Relaxed structures: InGa3N2As2

Hydrostatic pressure was applied to InGa3N2As2. The atoms and the lattice relaxed at each pressure.

InGa3N2As2 (Pm), relaxed in PBE (VASP):
{"group": "Pm", "cell": {"a": 6.169, "b": 3.708, "c": 6.461, "beta": 90.02}, "sites": [["As", "1a", 0.6383, 0, 0.1703], ["As", "1b", 0.6061, 0.5, 0.6627], ["Ga", "1a", 0.0458, 0, 0.1614], ["Ga", "1a", 0.4543, 0, 0.8451], ["Ga", "1b", 0.4509, 0.5, 0.323], ["In", "1b", 0.038, 0.5, 0.6696], ["N", "1a", 0.1349, 0, 0.8562], ["N", "1b", 0.1317, 0.5, 0.3118]]}

InGa3N2As2 (Pm), relaxed in MS2 (GPAW):
{"group": "Pm", "cell": {"a": 6.113, "b": 3.67, "c": 6.398, "beta": 90.05}, "sites": [["As", "1a", 0.6391, 0, 0.1703], ["As", "1b", 0.6094, 0.5, 0.6629], ["Ga", "1a", 0.0456, 0, 0.1629], ["Ga", "1a", 0.4553, 0, 0.8445], ["Ga", "1b", 0.4519, 0.5, 0.3239], ["In", "1b", 0.0404, 0.5, 0.6685], ["N", "1a", 0.1309, 0, 0.8533], ["N", "1b", 0.1273, 0.5, 0.3137]]}

InGa3N2As2 (Pm), at 4 GPa, relaxed in PBE (VASP):
{"group": "Pm", "cell": {"a": 6.093, "b": 3.647, "c": 6.364, "beta": 90.07}, "sites": [["As", "1a", 0.6406, 0, 0.1709], ["As", "1b", 0.6077, 0.5, 0.6625], ["Ga", "1a", 0.0456, 0, 0.1621], ["Ga", "1a", 0.4543, 0, 0.8457], ["Ga", "1b", 0.4503, 0.5, 0.3229], ["In", "1b", 0.0381, 0.5, 0.6681], ["N", "1a", 0.1337, 0, 0.8561], ["N", "1b", 0.1297, 0.5, 0.3116]]}

InGa3N2As2 (Pm), at 8 GPa, relaxed in PBE (VASP):
{"group": "Pm", "cell": {"a": 6.031, "b": 3.598, "c": 6.283, "beta": 90.11}, "sites": [["As", "1a", 0.6426, 0, 0.1716], ["As", "1b", 0.609, 0.5, 0.6624], ["Ga", "1a", 0.0456, 0, 0.1626], ["Ga", "1a", 0.4541, 0, 0.8465], ["Ga", "1b", 0.4497, 0.5, 0.3228], ["In", "1b", 0.038, 0.5, 0.6669], ["N", "1a", 0.1327, 0, 0.856], ["N", "1b", 0.1282, 0.5, 0.3113]]}

InGa3N2As2 (Pm), at 12 GPa, relaxed in PBE (VASP):
{"group": "Pm", "cell": {"a": 5.979, "b": 3.555, "c": 6.213, "beta": 90.19}, "sites": [["As", "1a", 0.6444, 0, 0.1726], ["As", "1b", 0.61, 0.5, 0.6626], ["Ga", "1a", 0.0456, 0, 0.1627], ["Ga", "1a", 0.4538, 0, 0.8474], ["Ga", "1b", 0.4491, 0.5, 0.3227], ["In", "1b", 0.038, 0.5, 0.6656], ["N", "1a", 0.1319, 0, 0.8557], ["N", "1b", 0.1271, 0.5, 0.3107]]}

InGa3N2As2 (Pm), at 12 GPa, relaxed in MS2 (GPAW):
{"group": "Pm", "cell": {"a": 5.951, "b": 3.538, "c": 6.183, "beta": 90.17}, "sites": [["As", "1a", 0.6447, 0, 0.1722], ["As", "1b", 0.6133, 0.5, 0.6627], ["Ga", "1a", 0.0458, 0, 0.1639], ["Ga", "1a", 0.4546, 0, 0.8465], ["Ga", "1b", 0.4502, 0.5, 0.3236], ["In", "1b", 0.0404, 0.5, 0.6652], ["N", "1a", 0.1277, 0, 0.8525], ["N", "1b", 0.1233, 0.5, 0.3134]]}
